Crystal record: Hf2Pd3AlCl2 (I-4m2)

This crystal was derived from Ti2Pd3AlI2 (I-4m2; itself made from Pd5AlI2 by substitution) by replacing I by Cl, then replacing Ti by Hf.

Method
Structure relaxed by PBE+D3(BJ) in a DFT program.

Computing times, on virtual CPUs of a shared Intel Xeon (Granite Rapids) server
Method | k-points | One run
PBE+D3(BJ) | 11×11×11 | 4.7 min on 2 CPUs
r2SCAN | 11×11×11 | 5.2 min on 1 CPU
One run is the wall time to compute the 8-atom cell from scratch, at fixed geometry with those k-points, plus any analysis of its bands, orbitals and charges, which differs between methods.

A machine-learned potential finds that this structure, once disturbed, distorts and gains at least 114 meV per atom. The density of states is a broadened average over interpolated bands, and can be 20% or more from the value at the Fermi level itself.

Structure
The crystal is tetragonal (I-4m2). Its primitive cell in JSON:
{"lattice_angstrom": [[0.0, -3.4413, 0.0], [-3.4413, 0.0, 0.0], [1.7207, -1.7207, -13.365]], "species": ["Al", "Hf", "Hf", "Pd", "Pd", "Pd", "Cl", "Cl"], "fractional": [[0.5, 0.5, 0.0], [0.1277, 0.3723, 0.7447], [0.3723, 0.1277, 0.2553], [0.5809, 0.9191, 0.8382], [0.9191, 0.5809, 0.1618], [0.0, 0.0, 0.0], [0.1992, 0.8008, 0.6017], [0.8008, 0.1992, 0.3983]]}

Properties
Property | PBE+D3(BJ)
Formation energy (eV/atom) | −0.858
Volume per atom (Å³) | 19.78
Density of states at E_F (states/eV per atom) | 0.44

It has no band gap in PBE+D3(BJ).